Relaxed structures: Mg3HgSe4

In Mg3HgSe4, one Hg atom in 4 was replaced by Ag or Cd. All runs used one cell of 32 atoms, in which the atoms and the lattice relaxed.

Mg3HgSe4 (Pmn21), relaxed in r2SCAN:
{"group": "Pmn2_1", "cell": {"a": 8.499, "b": 7.361, "c": 6.922}, "sites": [["Hg", "2a", 0, 0.1669, 0.502], ["Mg", "2a", 0, 0.8324, 0.9994], ["Mg", "4b", 0.2497, 0.6664, 0.4989], ["Se", "2a", 0, 0.1656, 0.8898], ["Se", "2a", 0, 0.8231, 0.3714], ["Se", "4b", 0.2425, 0.6619, 0.8711]]}

Ag substituting for Hg in Mg3HgSe4 (Pmn21), 1 in 4, spin-polarized, relaxed in r2SCAN:
32
Lattice="0 -7.3891 6.9352 0 7.4072 6.9549 -8.386 0.0091 6.945" pbc="T T T"
Ag 0 1.236 3.444
Se 0 -1.263 4.359
Se -2.082 2.529 4.387
Mg -2.072 -4.929 6.936
Hg -4.196 -1.228 6.929
Mg 0 -1.241 6.914
Mg -2.087 2.483 6.97
Mg 0 6.197 6.962
Se 0 -6.184 7.731
Se 0 1.203 7.736
Se -6.359 -2.505 7.845
Se -2.033 -2.513 7.836
Se -4.2 1.302 7.833
Se -2.027 4.893 7.855
Mg -4.133 -6.16 10.396
Mg -6.315 -2.452 10.424
Mg -2.082 -2.443 10.408
Mg -4.253 1.239 10.406
Hg 0 1.258 10.414
Mg -2.071 4.946 10.433
Mg -6.304 4.955 10.418
Se -4.197 -1.204 11.188
Se -4.189 6.195 11.198
Se -6.183 -4.875 11.3
Se 0 -1.262 11.319
Se -6.304 2.538 11.332
Se -2.203 2.523 11.31
Mg -6.314 -4.92 13.881
Hg -4.19 -1.219 13.874
Mg -6.299 2.492 13.915
Se -6.353 -2.504 14.781
Se -4.186 1.312 14.778

Ag substituting for Hg in Mg3HgSe4 (Pmn21), 1 in 4, spin-polarized, relaxed in PBEsol:
32
Lattice="0 -7.3339 6.8576 0 7.3918 6.9197 -8.4017 0.029 6.8886" pbc="T T T"
Ag 0 1.244 3.439
Se 0 -1.219 4.285
Se -2.092 2.501 4.322
Mg 0 -1.186 6.849
Mg -2.079 -4.888 6.896
Hg -4.205 -1.2 6.873
Mg -2.102 2.496 6.887
Mg 0 6.18 6.926
Se 0 -6.142 7.696
Se 0 1.247 7.673
Se -6.355 -2.467 7.764
Se -2.041 -2.46 7.752
Se -4.198 1.304 7.77
Se -2.047 4.896 7.795
Mg -4.163 -6.088 10.314
Mg -6.32 -2.41 10.338
Mg -2.09 -2.414 10.329
Mg -4.239 1.275 10.345
Hg 0 1.282 10.32
Mg -6.312 4.949 10.36
Mg -2.082 4.953 10.369
Se -4.203 -1.173 11.106
Se -4.199 6.19 11.137
Se -6.235 -4.833 11.205
Se 0 -1.22 11.211
Se -6.309 2.53 11.211
Se -2.167 2.53 11.236
Mg -6.323 -4.859 13.784
Hg -4.197 -1.171 13.762
Mg -6.299 2.525 13.776
Se -6.361 -2.431 14.641
Se -4.203 1.333 14.659

Cd substituting for Hg in Mg3HgSe4 (Pmn21), 1 in 4, relaxed in r2SCAN:
32
Lattice="0 -7.3596 6.914 0 7.3592 6.9136 -8.4979 -0.0002 6.9138" pbc="T T T"
Cd 0 1.226 3.462
Se 0 -1.286 4.337
Se -2.174 2.48 4.337
Mg -2.119 -4.909 6.926
Hg -4.248 -1.228 6.901
Mg 0 -1.236 6.912
Mg -2.13 2.458 6.913
Mg 0 6.134 6.921
Se 0 -6.142 7.71
Se 0 1.219 7.666
Se -6.438 -2.488 7.803
Se -2.059 -2.489 7.804
Se -4.249 1.303 7.801
Se -2.06 4.871 7.803
Hg 0 1.225 10.349
Mg -4.25 -6.121 10.378
Mg -6.38 -2.458 10.381
Mg -2.125 -2.457 10.381
Mg -4.248 1.238 10.378
Mg -6.373 4.903 10.381
Mg -2.118 4.901 10.381
Se -4.251 -1.218 11.13
Se -4.247 6.142 11.13
Se -6.313 -4.873 11.264
Se 0 -1.302 11.26
Se -6.324 2.48 11.251
Se -2.185 2.486 11.264
Mg -6.379 -4.91 13.84
Hg -4.25 -1.229 13.815
Mg -6.368 2.458 13.827
Se -6.439 -2.489 14.718
Se -4.249 1.303 14.715

Cd substituting for Hg in Mg3HgSe4 (Pmn21), 1 in 4, relaxed in PBEsol:
32
Lattice="0 -7.3394 6.8825 0 7.3392 6.8823 -8.4732 -0.0001 6.8824" pbc="T T T"
Cd 0 1.224 3.446
Se 0 -1.266 4.311
Se -2.157 2.467 4.31
Mg -2.114 -4.897 6.896
Hg -4.236 -1.225 6.871
Mg 0 -1.227 6.884
Mg -2.125 2.45 6.883
Mg 0 6.123 6.893
Se 0 1.222 7.647
Se 0 -6.12 7.689
Se -6.408 -2.475 7.76
Se -2.065 -2.476 7.761
Se -4.236 1.283 7.759
Se -2.065 4.865 7.76
Mg -4.237 -6.11 10.333
Mg -6.362 -2.45 10.335
Mg -2.117 -2.449 10.335
Mg -4.236 1.229 10.333
Hg 0 1.222 10.304
Mg -6.356 4.89 10.335
Mg -2.111 4.889 10.335
Se -4.239 -1.22 11.095
Se -4.234 6.119 11.095
Se -6.306 -4.867 11.205
Se 0 -1.281 11.203
Se -6.316 2.467 11.192
Se -2.167 2.473 11.205
Mg -6.359 -4.897 13.779
Hg -4.238 -1.226 13.754
Mg -6.349 2.45 13.766
Se -6.408 -2.476 14.643
Se -4.237 1.283 14.642
